Relaxed structures: Bi3SbTe6

In a sheet of Bi3SbTe6, every Sb atom was replaced by Ti, Ga or In. Each began in the structure of Bi3SbTe6, and the atoms and the in-plane lattice relaxed within its symmetry.

A sheet of Bi3SbTe6, relaxed in PBEsol (VASP):
10
Lattice="0 4.3201 0 -7.4874 0 0 0 0 20.5287" pbc="T T F"
Te -2.514 0 6.521
Te -6.226 2.16 6.538
Bi -1.248 2.16 8.232
Bi -4.995 0 8.295
Te -0.024 0 10.301
Te -3.718 2.16 10.324
Sb -2.506 0 12.302
Bi -6.23 2.16 12.298
Te -4.916 0 14.008
Te -1.316 2.16 13.975

A sheet of Bi3TiTe6, spin-polarized, relaxed in PBEsol (VASP):
10
Lattice="0 4.1942 0 -7.4798 0 0 0 0 20.4337" pbc="T T F"
Te -2.598 0 6.506
Te -6.278 2.097 6.552
Bi -5.016 0 8.283
Bi -1.304 2.097 8.284
Te -0.136 0 10.363
Te -3.64 2.097 10.44
Ti -2.429 0 12.062
Bi -6.203 2.097 12.396
Te -1.448 2.097 13.631
Te -4.607 0 13.811

A sheet of Bi3GaTe6, unstable to distortion according to a learned potential, relaxed in PBEsol (VASP):
10
Lattice="0 4.2238 0 -7.4219 0 0 0 0 20.4036" pbc="T T F"
Te -2.459 0 6.38
Te -6.036 2.112 6.521
Bi -1.191 2.112 8.088
Bi -4.896 0 8.353
Te -0.009 0 10.182
Te -3.498 2.112 10.443
Bi -6.21 2.112 12.159
Ga -2.724 0 12.441
Te -1.441 2.112 13.664
Te -4.934 0 13.946

A sheet of Bi3InTe6, relaxed in PBEsol (VASP):
10
Lattice="0 4.3158 0 -7.4584 0 0 0 0 20.5119" pbc="T T F"
Te -2.516 0 6.519
Te -6.164 2.158 6.561
Bi -1.244 2.158 8.239
Bi -4.968 0 8.318
Te -0.079 0 10.3
Te -3.638 2.158 10.363
In -2.497 0 12.313
Bi -6.219 2.158 12.299
Te -1.329 2.158 13.856
Te -4.909 0 13.954

A sheet of Bi3GaTe6, held on the lattice of Bi3SbTe6, relaxed in PBEsol (VASP):
10
Lattice="0 4.3161 0 -7.4887 0 0 0 0 20.5287" pbc="T T F"
Te -2.469 0 6.52
Te -6.093 2.158 6.634
Bi -1.197 2.158 8.195
Bi -4.945 0 8.429
Te -0.018 0 10.263
Te -3.56 2.158 10.473
Bi -6.261 2.158 12.193
Ga -2.726 0 12.474
Te -1.465 2.158 13.675
Te -4.965 0 13.939
